Crystal record: Pd3Zn2Al2 (R-3m)

The starting structure is a calculated one from the Alexandria database (agm005558634).

Method
The geometry is from r2SCAN (VASP, 450 eV cutoff) under symmetry constraints. Values from the machine-learned potential MACE-MPA-0 follow a separate relaxation.

Computing times, on virtual CPUs of a shared Intel Xeon server
Method | k-points | One run
r2SCAN (VASP) | 9×9×9 | not given
r2SCAN (GPAW) | 9×9×9 | 12 min on 8 CPUs
r2SCAN+rVV10 (VASP) | 9×9×9 | not given
r2SCAN-L (VASP) | 9×9×9 | not given
HSE06 (VASP) | 8×8×8 | not given
MACE-MPA-0 | n/a | under 1 s on 1 CPU
One run is the wall time to compute the 7-atom cell from scratch, at fixed geometry with those k-points, plus any analysis of its bands, orbitals and charges, which differs between methods. HSE06 (VASP) takes its exact exchange from every second k-point along each axis.

The density of states is a broadened average over interpolated bands, and can be 20% or more from the value at the Fermi level itself.

Properties
Method | Formation energy (eV/atom) | Volume per atom (Å³) | Bulk modulus (GPa) | Density of states at E_F (states/eV per atom)
r2SCAN | −0.659 | 15.21 | n/a | 0.24
MACE-MPA-0 | −0.626 | 15.73 | 107 | n/a

It has no band gap in r2SCAN, and the states at the Fermi level are mainly Pd d and Pd p. It has none in HSE06 either.

Stability
At 0 K, MACE-MPA-0 finds no imaginary vibration in a supercell of 28 atoms.

Structure
The crystal is trigonal (R-3m). Its primitive cell in POSCAR format:
Pd3Zn2Al2
1.0
2.1172 3.6671 0
-2.1172 3.6671 0
0 -2.4447 6.8552
Al Zn Pd
2 2 3
Direct
0.3844 0.3844 0.1533
0.6156 0.6156 0.8467
0.1322 0.1322 0.3968
0.8678 0.8678 0.6032
0 0 0
0.257 0.257 0.771
0.743 0.743 0.229